Relaxed structures: Li6MgF8

Biaxial strain was applied to Li6MgF8 in the (110) plane. Positive strain is tensile. Indices refer to the conventional cell of the ordered crystal (Fm-3m). The atoms and the rest of the lattice relaxed, so that the only stress is the imposed one.

Li6MgF8 (Fm-3m), -2% biaxial strain in the (110) plane, relaxed in PBEsol (Quantum ESPRESSO):
{"group": "Immm", "cell": {"a": 5.656, "b": 5.835, "c": 7.999}, "sites": [["F", "4i", 0, 0, 0.2412], ["F", "4j", 0, 0.5, 0.2488], ["F", "8n", 0.24, 0.2366, 0], ["Li", "2b", 0, 0.5, 0.5], ["Li", "2d", 0, 0.5, 0], ["Li", "8k", 0.25, 0.25, 0.25], ["Mg", "2a", 0, 0, 0]]}

Li6MgF8 (Fm-3m), -1% biaxial strain in the (110) plane, relaxed in PBEsol (Quantum ESPRESSO):
{"group": "Immm", "cell": {"a": 5.714, "b": 5.802, "c": 8.081}, "sites": [["F", "4i", 0, 0, 0.2395], ["F", "4j", 0, 0.5, 0.2493], ["F", "8n", 0.239, 0.2372, 0], ["Li", "2b", 0, 0.5, 0.5], ["Li", "2d", 0, 0.5, 0], ["Li", "8k", 0.25, 0.25, 0.25], ["Mg", "2a", 0, 0, 0]]}

Li6MgF8 (Fm-3m), +1% biaxial strain in the (110) plane, relaxed in PBEsol (Quantum ESPRESSO):
{"group": "Immm", "cell": {"a": 5.744, "b": 5.829, "c": 8.244}, "sites": [["F", "4i", 0, 0, 0.2362], ["F", "4j", 0, 0.5, 0.2492], ["F", "8n", 0.2384, 0.2366, 0], ["Li", "2b", 0, 0.5, 0.5], ["Li", "2d", 0, 0.5, 0], ["Li", "8k", 0.25, 0.25, 0.25], ["Mg", "2a", 0, 0, 0]]}

Li6MgF8 (Fm-3m), +2% biaxial strain in the (110) plane, relaxed in PBEsol (Quantum ESPRESSO):
{"group": "Immm", "cell": {"a": 5.719, "b": 5.887, "c": 8.326}, "sites": [["F", "4i", 0, 0, 0.2346], ["F", "4j", 0, 0.5, 0.2482], ["F", "8n", 0.239, 0.2353, 0], ["Li", "2b", 0, 0.5, 0.5], ["Li", "2d", 0, 0.5, 0], ["Li", "8k", 0.25, 0.25, 0.25], ["Mg", "2a", 0, 0, 0]]}

Li6MgF8 (Fm-3m), +2% biaxial strain in the (110) plane, other dimensions held, relaxed in PBEsol (Quantum ESPRESSO):
{"group": "Immm", "cell": {"a": 5.772, "b": 5.887, "c": 8.326}, "sites": [["F", "4i", 0, 0, 0.2347], ["F", "4j", 0, 0.5, 0.2487], ["F", "8n", 0.2378, 0.2351, 0], ["Li", "2b", 0, 0.5, 0.5], ["Li", "2d", 0, 0.5, 0], ["Li", "8k", 0.25, 0.25, 0.25], ["Mg", "2a", 0, 0, 0]]}
